Crystal record: Ta2Ir3Co3 (Pm)

This crystal was built from Mo2Ir3Co3 (Pm) by replacing Mo by Ta.

How was it computed?
Structure relaxed by r2SCAN in the program VASP. Relaxed separately: PBEsol (VASP) and the machine-learned potential PET-OMat-S.

Computing times, on virtual CPUs of a shared AMD EPYC server
Method | k-points | One run
r2SCAN (VASP) | 8×9×8 | not given
PBEsol (VASP) | 8×9×8 | not given
MVS (VASP) | 8×9×8 | not given
MS2 (VASP) | 8×9×8 | not given
PET-OMat-S | n/a | under 1 s on 1 CPU
PBEsol+DMFT (w2dynamics) | 8×8×8 | 12 min on 16 CPUs
One run is the wall time to compute the 8-atom cell from scratch, at fixed geometry with those k-points, plus any analysis of its bands, orbitals and charges, which differs between methods. DMFT's k-points and times are for primitive cells, which can have fewer atoms, and one run covers its bands and all the iterations of its loop.

The properties listed below are for a state with no moment on Co. Optical values are for the mean permittivity over polarisations, from direct transitions, broadened by 0.1 eV or more, and lack excitons, local fields and phonons. They have a k-mesh of their own (12×14×12), which can leave them a few per cent off. Free electrons have Gaussian fillings of 0.2 eV here, and an assumed damping of 0.1 eV. In tests on known metals, the reflectance of orange or red light was typically 5 points off, but up to 30 in coloured ones such as copper and gold. In tests on known crystals, the index and extinction at 193 nm were typically 0.1 off, and at times 0.6.

Where are the atoms?
data_Ta2Ir3Co3
_symmetry_space_group_name_H-M 'Pm'
_symmetry_Int_Tables_number 6
_cell_length_a 5.355
_cell_length_b 4.309
_cell_length_c 5.376
_cell_angle_alpha 90
_cell_angle_beta 119.82
_cell_angle_gamma 90
loop_
_atom_site_label
_atom_site_fract_x
_atom_site_fract_y
_atom_site_fract_z
Co1 0.5126 0 0.0062
Co2 0.5069 0 0.4869
Co3 0.826 0.5 0.1626
Ta1 0.9998 0 0.9972
Ta2 0.3438 0.5 0.6668
Ir1 0.9954 0 0.482
Ir2 0.3478 0.5 0.1638
Ir3 0.8268 0.5 0.6522

What is known of its stability?
At 0 K, PET-OMat-S finds no imaginary vibration in a supercell of 64 atoms.

What does the calculation predict?
Property | Method and value
Formation energy (eV/atom) | r2SCAN gives −0.399, PBEsol gives −0.469, PET-OMat-S gives −0.463
Volume per atom (Å³) | r2SCAN gives 13.46, PBEsol gives 13.26, PET-OMat-S gives 13.70
Reflectance at 589 nm (%) | r2SCAN gives 57.0, PBEsol gives 58.6
Refractive index at 589 nm | r2SCAN gives 4.74, PBEsol gives 4.80
Extinction coefficient at 193 nm | r2SCAN gives 2.49, PBEsol gives 2.53

It has no band gap in r2SCAN, and the states at the Fermi level are mainly Co d and Ir d. Dynamical mean-field theory (PBEsol+DMFT in w2dynamics; U = 7.3 eV and J = 0.88 eV on Co d) describes the paramagnet at 600 K. Such results depend on U and J. The paramagnet is a Fermi liquid. It has a mass enhancement of 1.4 and no large unscreened d moment.